Relaxed structures: Mo3Al2Si4

In Mo3Al2Si4, every Mo atom was replaced by Ta, W or Re. Each began in the structure of Mo3Al2Si4, and the atoms and the lattice relaxed within its symmetry.

Mo3Al2Si4 (C2), relaxed in r2SCAN:
{"group": "C2", "cell": {"a": 4.683, "b": 8.152, "c": 6.543, "beta": 90.11}, "sites": [["Al", "4c", 0.2426, 0.4155, 0.339], ["Mo", "2a", 0, 0, 0], ["Mo", "4c", 0.2488, 0.7456, 0.3236], ["Si", "2a", 0, 0.3405, 0], ["Si", "2a", 0, 0.6575, 0], ["Si", "4c", 0.2468, 0.5825, 0.6682]]}

Mo3Al2Si4 (C2), relaxed in PBEsol:
{"group": "C2", "cell": {"a": 4.671, "b": 8.125, "c": 6.534, "beta": 90.15}, "sites": [["Al", "4c", 0.2434, 0.4152, 0.3385], ["Mo", "2a", 0, 0.0003, 0], ["Mo", "4c", 0.2491, 0.7456, 0.3239], ["Si", "2a", 0, 0.3397, 0], ["Si", "2a", 0, 0.6587, 0], ["Si", "4c", 0.2471, 0.5824, 0.6679]]}

Ta3Al2Si4 (C2), relaxed in PBEsol:
{"group": "C2", "cell": {"a": 4.813, "b": 8.356, "c": 6.68, "beta": 90.18}, "sites": [["Al", "4c", 0.2444, 0.9113, 0.6625], ["Si", "2a", 0, 0.349, 0], ["Si", "2a", 0, 0.6671, 0], ["Si", "4c", 0.2329, 0.5769, 0.6663], ["Ta", "2a", 0, 0.0136, 0], ["Ta", "4c", 0.2317, 0.2395, 0.6745]]}

W3Al2Si4 (C2), relaxed in PBEsol:
{"group": "C2", "cell": {"a": 4.68, "b": 8.136, "c": 6.54, "beta": 90.21}, "sites": [["Al", "4c", 0.2425, 0.4155, 0.3383], ["Si", "2a", 0, 0.3414, 0], ["Si", "2a", 0, 0.6573, 0], ["Si", "4c", 0.2449, 0.5817, 0.6672], ["W", "2a", 0, 0.0003, 0], ["W", "4c", 0.2488, 0.7459, 0.3235]]}

Re3Al2Si4 (C2), relaxed in PBEsol:
{"group": "C2", "cell": {"a": 4.55, "b": 7.906, "c": 6.643, "beta": 92.45}, "sites": [["Al", "4c", 0.2268, 0.5867, 0.6611], ["Re", "2a", 0, 0.9965, 0], ["Re", "4c", 0.2277, 0.257, 0.6811], ["Si", "2a", 0, 0.3354, 0], ["Si", "2a", 0, 0.6607, 0], ["Si", "4c", 0.2274, 0.9174, 0.6633]]}

Ta3Al2Si4 (C2), held on the lattice of Mo3Al2Si4, relaxed in r2SCAN:
{"group": "C2", "cell": {"a": 4.683, "b": 8.151, "c": 6.543, "beta": 90.12}, "sites": [["Al", "4c", 0.2426, 0.9113, 0.6625], ["Si", "2a", 0, 0.3501, 0], ["Si", "2a", 0, 0.668, 0], ["Si", "4c", 0.2299, 0.5758, 0.6667], ["Ta", "2a", 0, 0.0129, 0], ["Ta", "4c", 0.2315, 0.24, 0.6733]]}

Ta3Al2Si4 (C2), held on the lattice of Mo3Al2Si4, relaxed in PBEsol:
{"group": "C2", "cell": {"a": 4.671, "b": 8.125, "c": 6.534, "beta": 90.15}, "sites": [["Al", "4c", 0.2414, 0.9108, 0.6628], ["Si", "2a", 0, 0.3496, 0], ["Si", "2a", 0, 0.6694, 0], ["Si", "4c", 0.23, 0.5759, 0.6666], ["Ta", "2a", 0, 0.013, 0], ["Ta", "4c", 0.2311, 0.2399, 0.6731]]}
